Relaxed structures: Ru2Co3

The amount of Pd in Ru2Co3 was varied, by putting it in place of one Co atom (site 4 of 6) in cells of 30 and 10 atoms. In each cell the atoms and the lattice relaxed.

Ru2Co3 (P3m1), spin-polarized, relaxed in PBEsol (our DFT code):
{"group": "P3m1", "cell": {"a": 2.597, "c": 20.086}, "sites": [["Co", "1b", "1/3", "2/3", 0.4529], ["Co", "1b", "1/3", "2/3", 0.6441], ["Co", "1c", "2/3", "1/3", 0.1566], ["Co", "1c", "2/3", "1/3", 0.3577], ["Co", "1c", "2/3", "1/3", 0.5484], ["Co", "1c", "2/3", "1/3", 0.7393], ["Ru", "1b", "1/3", "2/3", 0.0547], ["Ru", "1b", "1/3", "2/3", 0.257], ["Ru", "1b", "1/3", "2/3", 0.8414], ["Ru", "1c", "2/3", "1/3", 0.9479]]}

Ru2Co3 (P3m1), spin-polarized, relaxed in LDA (SIESTA):
{"group": "P3m1", "cell": {"a": 2.581, "c": 19.843}, "sites": [["Co", "1b", "1/3", "2/3", 0.4534], ["Co", "1b", "1/3", "2/3", 0.6432], ["Co", "1c", "2/3", "1/3", 0.1576], ["Co", "1c", "2/3", "1/3", 0.3587], ["Co", "1c", "2/3", "1/3", 0.5482], ["Co", "1c", "2/3", "1/3", 0.7379], ["Ru", "1b", "1/3", "2/3", 0.0559], ["Ru", "1b", "1/3", "2/3", 0.2582], ["Ru", "1b", "1/3", "2/3", 0.8394], ["Ru", "1c", "2/3", "1/3", 0.9475]]}

Pd substituting for Co (site 4 of 6) in Ru2Co3 (P3m1), 5.56% Pd, spin-polarized, relaxed in PBEsol (our DFT code):
{"group": "P31m", "cell": {"a": 4.515, "c": 20.189}, "sites": [["Co", "1a", 0, 0, 0.1558], ["Co", "1a", 0, 0, 0.3562], ["Co", "1a", 0, 0, 0.7408], ["Co", "2b", "1/3", "2/3", 0.1558], ["Co", "2b", "1/3", "2/3", 0.3558], ["Co", "2b", "1/3", "2/3", 0.5484], ["Co", "2b", "1/3", "2/3", 0.7412], ["Co", "3c", 0, 0.6563, 0.6471], ["Co", "3c", 0, 0.6563, 0.45], ["Pd", "1a", 0, 0, 0.5485], ["Ru", "1a", 0, 0, 0.9488], ["Ru", "2b", "1/3", "2/3", 0.9486], ["Ru", "3c", 0, 0.6667, 0.0546], ["Ru", "3c", 0, 0.6669, 0.8429], ["Ru", "3c", 0, 0.667, 0.2556]]}

Pd substituting for Co (site 4 of 6) in Ru2Co3 (P3m1), 5.56% Pd, spin-polarized, relaxed in r2SCAN (our DFT code):
{"group": "P31m", "cell": {"a": 4.549, "c": 20.4}, "sites": [["Co", "1a", 0, 0, 0.1548], ["Co", "1a", 0, 0, 0.3583], ["Co", "1a", 0, 0, 0.7401], ["Co", "2b", "1/3", "2/3", 0.1549], ["Co", "2b", "1/3", "2/3", 0.3571], ["Co", "2b", "1/3", "2/3", 0.5492], ["Co", "2b", "1/3", "2/3", 0.741], ["Co", "3c", 0, 0.6547, 0.4505], ["Co", "3c", 0, 0.655, 0.6475], ["Pd", "1a", 0, 0, 0.549], ["Ru", "1a", 0, 0, 0.9481], ["Ru", "2b", "1/3", "2/3", 0.948], ["Ru", "3c", 0, 0.6666, 0.053], ["Ru", "3c", 0, 0.667, 0.8437], ["Ru", "3c", 0, 0.6671, 0.2551]]}

Pd substituting for Co (site 4 of 6) in Ru2Co3 (P3m1), 16.7% Pd, spin-polarized, relaxed in PBEsol (our DFT code):
10
Lattice="2.6239 0 0 -1.3119 2.2723 0 0 0 20.3916" pbc="T T T"
Ru 0 1.515 1.113
Co 1.312 0.757 3.146
Ru 0 1.515 5.155
Co 1.312 0.757 7.178
Co 0 1.515 9.052
Pd 1.312 0.757 11.186
Co 0 1.515 13.32
Co 1.312 0.757 15.19
Ru 0 1.515 17.245
Ru 1.312 0.757 19.373

Pd substituting for Co (site 4 of 6) in Ru2Co3 (P3m1), 16.7% Pd, spin-polarized, relaxed in r2SCAN (our DFT code):
10
Lattice="2.6442 0 0 -1.3221 2.2899 0 0 0 20.6062" pbc="T T T"
Ru 0 1.527 1.094
Co 1.322 0.763 3.155
Ru 0 1.527 5.194
Co 1.322 0.763 7.28
Co 0 1.527 9.153
Pd 1.322 0.763 11.314
Co 0 1.527 13.475
Co 1.322 0.763 15.348
Ru 0 1.527 17.449
Ru 1.322 0.763 19.57

Pd substituting for Co (site 4 of 6) in Ru2Co3 (P3m1), 16.7% Pd, spin-polarized, relaxed in LDA (SIESTA):
10
Lattice="2.6061 0 0 -1.3031 2.257 0 0 0 20.1673" pbc="T T T"
Ru 0 1.505 1.123
Co 1.303 0.752 3.129
Ru 0 1.505 5.117
Co 1.303 0.752 7.111
Co 0 1.505 8.955
Pd 1.303 0.752 11.059
Co 0 1.505 13.162
Co 1.303 0.752 15.005
Ru 0 1.505 17.02
Ru 1.303 0.752 19.155
